Tetragonal SnSiSb2 from first principles

SnSiSb2 was derived from ZnSiBi2 (P4/mmm; itself made from TlBi by substitution) by replacing Bi by Sb, then replacing Zn by Cu, then replacing Cu by Sn.

PBEsol: plane-wave DFT (GPAW), gave the structure
MACE-MPA-0: machine-learned potential, relaxed for itself

Computing times, on virtual CPUs of a shared server
Method | k-points | One run
PBEsol (GPAW) | 11×11×5 | 89 s on 2 CPUs
rSCAN (VASP) | 11×11×5 | not given
MACE-MPA-0 | n/a | under 1 s on 1 CPU
One run is the wall time to compute the 4-atom cell from scratch, at fixed geometry with those k-points, plus any analysis of its bands, orbitals and charges, which differs between methods.

A machine-learned potential finds that this structure, once disturbed, distorts and gains at least 200 meV per atom. The density of states is a broadened average over interpolated bands, and can be 20% or more from the value at the Fermi level itself. In a related crystal, the mean Fermi velocity still moved on a denser k-mesh. The Fermi velocity is from interpolated bands, which at times puts it 10 to 20% too low.

The crystal is tetragonal (P4/mmm). Its primitive cell in extended XYZ format, in Å:
4
Lattice="3.4674 0 0 0 3.4674 0 0 0 7.7501" pbc="T T T"
Si 0 0 0
Sn 0 0 3.875
Sb 1.734 1.734 1.639
Sb 1.734 1.734 6.112

At 0 K, MACE-MPA-0 finds it unstable, with imaginary vibration in a supercell of 16 atoms (down to 72i cm⁻¹). In PBEsol it is unstable against its elements.

Property | PBEsol | MACE-MPA-0
Formation energy (eV/atom) | 0.254 | 0.316
Volume per atom (Å³) | 23.29 | 24.15
Bulk modulus (GPa) | n/a | 58
Density of states at E_F (states/eV per atom) | 0.57 | n/a
Mean Fermi velocity (10⁵ m/s) | 9.8 | n/a

It has no band gap in PBEsol, and the states at the Fermi level are mainly Sb p and Sn p.